Relaxed structures: MoCo2B4

Biaxial strain was applied to MoCo2B4 in the (010) plane. Positive strain is tensile. The atoms and the rest of the lattice relaxed, so that the only stress is the imposed one.

MoCo2B4 (Immm), -3% biaxial strain in the (010) plane, relaxed in PBEsol (GPAW):
{"group": "Immm", "cell": {"a": 2.916, "b": 3.102, "c": 11.993}, "sites": [["B", "4i", 0, 0, 0.3478], ["B", "4j", 0, 0.5, 0.0744], ["Co", "4i", 0, 0, 0.1853], ["Mo", "2b", 0, 0.5, 0.5]]}

MoCo2B4 (Immm), -1.5% biaxial strain in the (010) plane, relaxed in PBEsol (GPAW):
{"group": "Immm", "cell": {"a": 2.961, "b": 3.068, "c": 12.179}, "sites": [["B", "4i", 0, 0, 0.3479], ["B", "4j", 0, 0.5, 0.0745], ["Co", "4i", 0, 0, 0.1854], ["Mo", "2b", 0, 0.5, 0.5]]}

MoCo2B4 (Immm), +1.5% biaxial strain in the (010) plane, relaxed in PBEsol (GPAW):
{"group": "Immm", "cell": {"a": 3.001, "b": 3.052, "c": 12.55}, "sites": [["B", "4i", 0, 0, 0.348], ["B", "4j", 0, 0.5, 0.4256], ["Co", "4i", 0, 0, 0.1852], ["Mo", "2d", 0, 0.5, 0]]}

MoCo2B4 (Immm), +3% biaxial strain in the (010) plane, relaxed in PBEsol (GPAW):
{"group": "Immm", "cell": {"a": 2.969, "b": 3.097, "c": 12.735}, "sites": [["B", "4i", 0, 0, 0.3482], ["B", "4j", 0, 0.5, 0.4257], ["Co", "4i", 0, 0, 0.1851], ["Mo", "2d", 0, 0.5, 0]]}

MoCo2B4 (Immm), +3% biaxial strain in the (010) plane, other dimensions held, relaxed in PBEsol (GPAW):
{"group": "Immm", "cell": {"a": 3.035, "b": 3.097, "c": 12.735}, "sites": [["B", "4i", 0, 0, 0.3483], ["B", "4j", 0, 0.5, 0.4255], ["Co", "4i", 0, 0, 0.1848], ["Mo", "2d", 0, 0.5, 0]]}
